Relaxed structures: CuCo2Ge2

In CuCo2Ge2, one Co atom in 12 (11-fold site) was replaced by Al or Ni. All runs used one cell of 30 atoms, in which the atoms and the lattice relaxed.

CuCo2Ge2 (P2/c), spin-polarized, relaxed in HSE06 (doubtful):
{"group": "P2/c", "cell": {"a": 3.822, "b": 6.722, "c": 5.024, "beta": 90.06}, "sites": [["Co", "2a", 0, 0, 0], ["Co", "2e", 0, 0.3462, 0.75], ["Cu", "2b", 0.5, 0.5, 0], ["Ge", "2e", 0, 0.2955, 0.25], ["Ge", "2f", 0.5, 0.1079, 0.75]]}

Al substituting for Co (11-fold site) in CuCo2Ge2 (P2/c), 1 in 12, spin-polarized, relaxed in r2SCAN:
30
Lattice="-4.9815 -3.8512 0 0 0 -6.6647 4.9815 -7.7026 0" pbc="T T T"
Co -2.51 -3.88 -6.504
Co 0.02 -3.823 -6.504
Ge -1.216 -5.881 -6.002
Ge -1.275 -1.822 -6.002
Ge 3.736 -5.777 -5.846
Ge 1.245 -7.703 -4.686
Ge -3.887 -3.879 -4.592
Ge 1.397 -3.823 -4.592
Co -1.178 -7.672 -4.419
Co 3.669 -7.733 -4.419
Al -1.245 -3.851 -4.438
Cu 0.005 -9.647 -3.355
Cu 2.486 -5.758 -3.355
Cu -2.476 -5.771 -3.278
Cu -0.017 -5.745 -3.319
Cu -2.473 -1.958 -3.319
Cu -0.014 -1.932 -3.278
Co 1.245 -7.703 -2.32
Co 1.206 -3.856 -2.228
Co -3.697 -3.846 -2.228
Ge -1.248 -7.744 -2.054
Ge 3.739 -7.661 -2.054
Ge -1.245 -3.851 -1.889
Ge 1.288 -9.629 -0.828
Ge 1.203 -5.776 -0.828
Ge 1.245 -1.926 -0.779
Co 0.011 -7.77 -0.062
Co 2.48 -7.635 -0.062
Co -0.004 -11.501 -0.033
Co 2.494 -3.904 -0.033

Al substituting for Co (11-fold site) in CuCo2Ge2 (P2/c), 1 in 12, spin-polarized, relaxed in PBEsol (doubtful: it relaxed to a cell whose proportions differ from the given one's by over 8%):
30
Lattice="-4.9644 -3.8267 0 0 0 -6.6462 4.9639 -7.6526 0" pbc="T T T"
Co -2.506 -3.848 -6.46
Co 0.023 -3.805 -6.46
Ge -1.212 -5.841 -5.984
Ge -1.27 -1.812 -5.984
Ge 3.723 -5.739 -5.832
Ge 1.241 -7.653 -4.677
Ge -3.892 -3.855 -4.569
Ge 1.409 -3.798 -4.569
Co 3.647 -7.677 -4.431
Co -1.166 -7.629 -4.431
Al -1.241 -3.826 -4.399
Cu 0.005 -9.588 -3.342
Cu -2.467 -5.749 -3.275
Cu -0.018 -5.718 -3.308
Cu 2.477 -5.718 -3.342
Cu -2.464 -1.935 -3.308
Cu -0.015 -1.904 -3.275
Co 1.241 -7.653 -2.308
Co -3.651 -3.83 -2.209
Co 1.168 -3.823 -2.209
Ge -1.255 -7.69 -2.067
Ge 3.736 -7.616 -2.067
Ge -1.241 -3.826 -1.848
Ge 1.287 -9.571 -0.841
Ge 1.194 -5.734 -0.841
Ge 1.241 -1.913 -0.77
Co 0.017 -7.723 -0.079
Co 2.465 -7.582 -0.079
Co -0.011 -11.42 -0.041
Co 2.493 -3.886 -0.041

Ni substituting for Co (11-fold site) in CuCo2Ge2 (P2/c), 1 in 12, spin-polarized, relaxed in r2SCAN:
30
Lattice="-4.9657 -3.8319 0 0 0 -6.6259 4.9659 -7.6641 0" pbc="T T T"
Co -2.476 -3.835 -6.599
Co -0.006 -3.829 -6.599
Ge -1.234 -5.769 -5.84
Ge 3.724 -5.748 -5.823
Ge -1.249 -1.895 -5.84
Ge 1.242 -7.664 -4.625
Ge -3.763 -3.842 -4.604
Ge 1.28 -3.822 -4.604
Co -1.219 -7.66 -4.366
Co 3.702 -7.668 -4.366
Ni -1.241 -3.832 -4.378
Cu 0.001 -9.589 -3.313
Cu -2.482 -5.739 -3.313
Cu -0.001 -5.73 -3.319
Cu 2.483 -5.74 -3.313
Cu -2.482 -1.934 -3.319
Cu -0.001 -1.926 -3.313
Co 1.242 -7.664 -2.272
Co -3.724 -3.834 -2.243
Co 1.241 -3.83 -2.243
Ge -1.241 -7.657 -2.013
Ge 3.724 -7.671 -2.013
Ge -1.241 -3.832 -2.006
Ge 1.246 -9.58 -0.808
Ge 1.237 -5.749 -0.808
Ge 1.241 -1.916 -0.793
Co 0 -11.489 -0.001
Co 0.002 -7.674 -0.013
Co 2.481 -7.655 -0.013
Co 2.484 -3.839 -0.001

Ni substituting for Co (11-fold site) in CuCo2Ge2 (P2/c), 1 in 12, spin-polarized, relaxed in PBEsol (doubtful: it relaxed to a cell whose proportions differ from the given one's by over 8%):
30
Lattice="-4.9504 -3.8036 0 0 0 -6.6008 4.9503 -7.6071 0" pbc="T T T"
Co -2.465 -7.614 -6.597
Co 4.94 -7.6 -6.597
Co -2.489 -3.807 -6.581
Co 0.014 -3.8 -6.581
Ge -1.23 -5.71 -5.817
Ge 3.713 -5.705 -5.784
Ge -1.246 -1.897 -5.817
Ge 1.238 -7.607 -4.601
Ge -3.746 -3.815 -4.58
Ge 1.27 -3.792 -4.58
Co -1.214 -7.592 -4.361
Co 3.689 -7.622 -4.361
Ni -1.238 -3.804 -4.363
Cu -0.001 -9.516 -3.309
Cu -2.472 -5.694 -3.298
Cu 0.001 -5.687 -3.298
Cu 2.476 -5.698 -3.309
Cu -2.476 -1.92 -3.298
Cu -0.003 -1.913 -3.298
Co 1.238 -7.607 -2.253
Co -3.72 -3.805 -2.23
Co 1.245 -3.802 -2.23
Ge -1.239 -7.603 -2.014
Ge 3.714 -7.611 -2.014
Ge -1.238 -3.804 -1.992
Ge 1.239 -9.511 -0.811
Ge 1.236 -5.703 -0.811
Ge 1.238 -1.902 -0.796
Co 0.003 -7.618 -0.014
Co 2.472 -7.597 -0.014
